Triclinic NaCuHgHfSSe3 from first principles

This crystal was derived from Ag2HgSnSSe3 (Cm) by replacing Ag by Na, then replacing 50% of the Na by Cu in an ordered pattern, then replacing Sn by Hf.

Our DFT code relaxed the cell in r2SCAN, with our DFT code's soft PAW datasets, plane waves to 500 eV, Gaussian smearing of 0.02 eV. A copy was also relaxed with the hybrid HSE06 (our DFT code) and PBEsol (our DFT code).

Computing times, on virtual CPUs of a shared AMD EPYC server
Method | k-points | One run
r2SCAN (our DFT code) | 5×5×4 | 2.7 min on 1 CPU
PBEsol (our DFT code) | 5×5×4 | 1.8 min on 1 CPU
MS2 (VASP) | 5×5×4 | not given
TASK (GPAW) | 5×5×4 | not given
PBEsol0 (our DFT code) | 3×3×2 | 1.9 min on 1 CPU
HSE06 (our DFT code) | 3×3×2 | 1.8 min on 1 CPU
One run is the wall time to compute the 8-atom cell from scratch, at fixed geometry with those k-points, plus any analysis of its bands, orbitals and charges, which differs between methods. Semilocal runs correct the energies, forces and stresses of PBEsol0 (our DFT code) and HSE06 (our DFT code) for a coarse k-mesh, and a single run's time leaves them out.

Spin-orbit coupling is left out of the properties listed below, though the crystal holds Hg. The formation energy's elemental references include the S8 molecule. The HSE06 k-mesh is coarse, which can put its gap about 0.05 eV off.

Property | r2SCAN | HSE06 | PBEsol
Band gap (eV) | 0.62 | 1.41 | 0.43
Formation energy (eV/atom) | −0.861 | −0.864 | −0.686
Volume per atom (Å³) | 26.35 | 26.74 | 25.71
Bulk modulus (GPa) | n/a | n/a | 43
Harmonic-mean electron mass (m_e) | 0.536 | 0.517 | 0.487
Harmonic-mean hole mass (m_e) | 1.54 | 1.42 | 1.38

In r2SCAN the gap is indirect; the valence edge is mainly Cu d and Se p; the conduction edge is mainly Hg s and Hf d. The hybrid PBEsol0 in our DFT code disagrees on the band gap, giving 2.18 eV.

At 0 K, r2SCAN finds no imaginary vibration at the zone centre.

The crystal is triclinic, P1 (No. 1), with a = 5.941 Å, b = 6.026 Å, c = 7.175 Å, α = 65.8°, β = 66.3°, γ = 89.4°. Its sites are S (0.854, 0.833, 0.253); Se (0.397, 0.430, 0.223), (0.679, 0.121, 0.739), (0.099, 0.648, 0.737); Cu (0.767, 0.759, 0.002); Na (0.232, 0.226, 0.999); Hf (0.003, 0.515, 0.481); Hg (0.501, 0.016, 0.487).